Relaxed structures: BaGa2

In BaGa2, one Ga atom in 16 (site 2 of 2) was replaced by Zn, Cd or Sn. All runs used one cell of 24 atoms, in which the atoms and the lattice relaxed.

Zn substituting for Ga (site 2 of 2) in BaGa2 (P4/nmm), 1 in 16, relaxed in PBEsol:
{"group": "I4mm", "cell": {"a": 9.149, "c": 15.396}, "sites": [["Ba", "2a", 0, 0, 0.0314], ["Ba", "2a", 0, 0, 0.5329], ["Ba", "4b", 0, 0.5, 0.0308], ["Ba", "8c", 0.25, 0.25, 0.7189], ["Ga", "2a", 0, 0, 0.7803], ["Ga", "4b", 0, 0.5, 0.2804], ["Ga", "8c", 0.2493, 0.2493, 0.4699], ["Ga", "8d", 0, 0.2472, 0.3734], ["Ga", "8d", 0, 0.2501, 0.8755], ["Zn", "2a", 0, 0, 0.282]]}

Cd substituting for Ga (site 2 of 2) in BaGa2 (P4/nmm), 1 in 16, relaxed in PBEsol:
{"group": "I4mm", "cell": {"a": 9.224, "c": 15.381}, "sites": [["Ba", "2a", 0, 0, 0.03], ["Ba", "2a", 0, 0, 0.5276], ["Ba", "4b", 0, 0.5, 0.033], ["Ba", "8c", 0.2459, 0.2459, 0.7191], ["Cd", "2a", 0, 0, 0.2753], ["Ga", "2a", 0, 0, 0.7827], ["Ga", "4b", 0, 0.5, 0.2796], ["Ga", "8c", 0.2494, 0.2494, 0.47], ["Ga", "8d", 0, 0.252, 0.8763], ["Ga", "8d", 0, 0.2561, 0.3744]]}

Sn substituting for Ga (site 2 of 2) in BaGa2 (P4/nmm), 1 in 16, relaxed in PBEsol:
{"group": "I4mm", "cell": {"a": 9.274, "c": 15.274}, "sites": [["Ba", "2a", 0, 0, 0.2785], ["Ba", "2a", 0, 0, 0.7737], ["Ba", "4b", 0, 0.5, 0.2833], ["Ba", "8c", 0.2455, 0.2455, 0.9693], ["Ga", "2a", 0, 0, 0.0307], ["Ga", "4b", 0, 0.5, 0.0269], ["Ga", "8c", 0.2495, 0.2495, 0.2209], ["Ga", "8d", 0, 0.2512, 0.1255], ["Ga", "8d", 0, 0.2627, 0.6267], ["Sn", "2a", 0, 0, 0.5274]]}
